Trigonal PbMg7S6Se2 from first principles

This crystal was derived from HgZn7S6Se2 (P3m1; itself made from ZnS by substitution) by replacing Zn by Mg, then replacing Hg by Pb.

How was it computed?
Structure relaxed by r2SCAN in the program VASP. Relaxed separately: the hybrid HSE06 (VASP) and PBEsol (VASP).

Computing times, on virtual CPUs of a shared AMD EPYC server
Method | k-points | One run
r2SCAN (VASP) | 7×7×1 | 4.3 min on 2 CPUs
PBEsol (VASP) | 7×7×1 | 3.1 min on 1 CPU
r2SCANh (VASP) | 4×4×1 | 4.9 min on 16 CPUs
HSE06 (VASP) | 4×4×1 | 2.4 min on 16 CPUs
One run is the wall time to compute the 16-atom cell from scratch, at fixed geometry with those k-points, plus any analysis of its bands, orbitals and charges, which differs between methods. Semilocal runs correct the energies, forces and stresses of r2SCANh (VASP) and HSE06 (VASP) for a coarse k-mesh, and a single run's time leaves them out.

A machine-learned potential finds that this structure, once disturbed, distorts and gains at least 22 meV per atom. Spin-orbit coupling is left out of the properties listed below, though the crystal holds Pb. The formation energy's elemental references include the S8 molecule. The HSE06 k-mesh is coarse, which can put its gap about 0.05 eV off.

Where are the atoms?
The crystal is trigonal (P3m1). Its primitive cell in extended XYZ format, in Å:
16
Lattice="4.0783 0 0 -2.0392 3.5319 0 0 0 27.5277" pbc="T T T"
S 2.039 1.177 26.733
S 0 2.355 5.621
S 2.039 1.177 8.82
S 0 2.355 13.296
S 2.039 1.177 20.033
S 0 0 2.413
Mg 0 2.355 20.776
Mg 0 2.355 3.157
Mg 0 0 27.477
Mg 2.039 1.177 24.268
Mg 2.039 1.177 6.357
Mg 0 0 14.071
Mg 2.039 1.177 17.569
Se 0 0 16.655
Se 0 2.355 23.36
Pb 0 2.355 10.271

What does the calculation predict?
Band gap (eV): r2SCAN gives 1.80, HSE06 gives 2.25, PBEsol gives 1.54
Formation energy (eV/atom): r2SCAN gives −1.435, HSE06 gives −1.341, PBEsol gives −1.205
Volume per atom (Å³): r2SCAN gives 24.78, HSE06 gives 24.85, PBEsol gives 24.66
Harmonic-mean electron mass (m_e): r2SCAN gives 1.271, HSE06 gives 1.167, PBEsol gives 1.242

In r2SCAN the gap is indirect; the valence edge is mainly S p; the conduction edge is mainly Pb p and S p. mBJ in the program VASP has no result, as it failed a test of convergence.

What is known of its stability?
At 0 K, r2SCAN finds a vibration that is very soft or unstable.